Computed properties of Pd5In (P-62m)

Pd5In was built from Ag5In (P-62m) by replacing Ag by Pd.

How was it computed?
We optimised the atoms and lattice with plane-wave r2SCAN, keeping the symmetry. For comparison we relaxed it with the hybrid HSE06.

Computing times, on virtual CPUs of a shared AMD EPYC server
Method | k-points | One run
r2SCAN | 8×8×8 | 67 s on 1 CPU
r2SCAN+rVV10 | 8×8×8 | 27 s on 1 CPU
HISS | 7×7×7 | 2.2 min on 4 CPUs
HSE06 | 7×7×7 | 91 s on 4 CPUs
One run is the wall time to compute the 6-atom cell from scratch, at fixed geometry with those k-points, plus any analysis of its bands, orbitals and charges, which differs between methods.

The plasma energy is the unscreened one, from the bands' slopes on the Fermi surface, which was sampled on a fine grid of its own, and not on the k-mesh. It is not the plasmon's energy, which is shifted by transitions between bands. Among metals that have been measured, Drude fits to optical data mostly come within 10% of such values for simple and noble metals. They are up to about 40% lower for transition metals and their compounds, and lower still for strongly correlated ones. The mean over directions is a root mean square. The resistivity is only the part that phonons cause in a perfect, ordered crystal, by the Boltzmann equation with harmonic phonons and no thermal expansion. In tests, half of 74 compounds measured 1.1 to 2 times r2SCAN's value, or 1.2 to 2.1 times PBEsol's, in part from their defects. A quarter measured more, carbides often several times as much, and a few about a third less than was computed. The mean over directions is the inverse of the mean conductivity, and is near a polycrystal's value. HSE06 tends to make a metal's bands too wide and its moments too large, so a GGA is often nearer to measurement.

Where are the atoms?
The crystal is hexagonal (P-62m). Its primitive cell in extended XYZ format, in Å:
6
Lattice="4.8421 0 0 -2.4211 4.1934 0 0 0 4.6156" pbc="T T T"
Pd 2.421 1.398 0
Pd 0 2.796 0
Pd -1.603 2.777 2.308
Pd 3.207 0 2.308
Pd 0.818 1.416 2.308
In 0 0 0

What does the calculation predict?
Method | Formation energy (eV/atom) | Volume per atom (Å³) | Resistivity from phonons at 300 K (mean over directions), in μΩ cm | Drude plasma energy (mean over directions), in eV
r2SCAN | −0.343 | 15.62 | 9.07 | 4.87
HSE06 | −0.448 | 15.66 | n/a | n/a

It has no band gap in r2SCAN, and the states at the Fermi level are mainly Pd d. It has none in HISS or HSE06 either.

What is known of its stability?
At 0 K, r2SCAN finds no imaginary vibration in a supercell of 72 atoms.